Computed properties of Ca4Mn3Zn (Pmm2)

This crystal was derived from Ca4Cu3Zn (Pmm2) by replacing Cu by Mn.

We optimised the atoms and lattice with plane-wave r2SCAN in VASP, keeping the symmetry. For comparison we relaxed it with PBEsol (VASP) and the machine-learned potential SevenNet-0.

Computing times, on virtual CPUs of a shared Intel Xeon server
Method | k-points | One run
r2SCAN (VASP) | 10×10×4 | not given
PBEsol (VASP) | 10×10×4 | not given
SevenNet-0 | n/a | under 1 s on 1 CPU
PBEsol+DMFT (w2dynamics) | 8×8×4 | 13 min on 16 CPUs
One run is the wall time to compute the 8-atom cell from scratch, at fixed geometry with those k-points, plus any analysis of its bands, orbitals and charges, which differs between methods. DMFT's k-points and times are for primitive cells, which can have fewer atoms, and one run covers its bands and all the iterations of its loop.

r2SCAN tends to overstate a metal's moments. The formation energy's elemental references include antiferromagnetic fcc Mn. The spins were started parallel, and another order may lie lower.

{"space_group": "Pmm2 (No. 25)", "abc_angstrom": [4.073, 4.601, 11.826], "angles": [90, 90, 90], "sites": [["Ca", "1a", 0, 0, 0.9996], ["Ca", "1b", 0, 0.5, 0.2889], ["Ca", "1c", 0.5, 0, 0.4945], ["Ca", "1d", 0.5, 0.5, 0.7992], ["Mn", "1a", 0, 0, 0.7104], ["Mn", "1b", 0, 0.5, 0.5817], ["Mn", "1c", 0.5, 0, 0.2003], ["Zn", "1d", 0.5, 0.5, 0.0863]]}

At 0 K, SevenNet-0 finds it unstable, with imaginary vibration in a supercell of 32 atoms (down to 60i cm⁻¹). In r2SCAN it is unstable against its elements.

Formation energy (eV/atom): r2SCAN gives 0.114, PBEsol gives 0.386, SevenNet-0 gives 0.330
Spin moment per atom (μB): r2SCAN gives 1.47, PBEsol gives 1.28
Volume per atom (Å³): r2SCAN gives 27.70, PBEsol gives 25.02, SevenNet-0 gives 27.17
Bulk modulus (GPa): SevenNet-0 gives 21

It has no band gap in r2SCAN, and the states at the Fermi level are mainly Mn d and Ca d. Local-orbital AM05 in the program SIESTA disagrees on the formation energy, giving 0.523 eV/atom. Dynamical mean-field theory (PBEsol+DMFT in w2dynamics; U = 6 eV and J = 0.76 eV on Mn d) describes the paramagnet at 600 K. Such results depend on U and J. The paramagnet is a metal whose carriers scatter strongly off the large moments of Mn, so no mass enhancement is given. It has unscreened d moments of up to 3.8 μB.